Tetragonal Fe2SSe from first principles

The starting structure is that of FeSe (P4/nmm), with 1/2 of the Se replaced by S in one ordered arrangement.

Structure relaxed by rev-vdW-DF2 in the program VASP.

Computing times, on virtual CPUs of a shared server
Method | k-points | One run
rev-vdW-DF2 (VASP) | 10×10×4 | 3.5 min on 1 CPU
r2SCAN+rVV10 (VASP) | 10×10×4 | 5 min on 2 CPUs
One run is the wall time to compute the 8-atom cell from scratch, at fixed geometry with those k-points, plus any analysis of its bands, orbitals and charges, which differs between methods.

The density of states is a broadened average over interpolated bands, and can be 20% or more from the value at the Fermi level itself. The properties listed below are for a state without spin. Of similar compositions that were left so, about one in seven turned out to have a magnetic state that lies lower, so the missing moment may come from the set-up. The formation energy's elemental references include the S8 molecule.

The crystal is tetragonal (P4/nmm). Its primitive cell in extended XYZ format, in Å:
8
Lattice="-3.6003 0 0 0 -3.6003 0 0 0 10.4702" pbc="T T T"
S 0 -1.8 4.024
S -1.8 0 6.446
Fe -1.8 -1.8 0
Fe 0 0 0
Fe -1.8 -1.8 5.235
Fe 0 0 5.235
Se -1.8 0 1.427
Se 0 -1.8 9.043

Method | Formation energy (eV/atom) | Volume per atom (Å³) | Density of states at E_F (states/eV per atom)
rev-vdW-DF2 | −0.450 | 16.96 | 0.64

It has no band gap in rev-vdW-DF2, and the states at the Fermi level are mainly Fe d.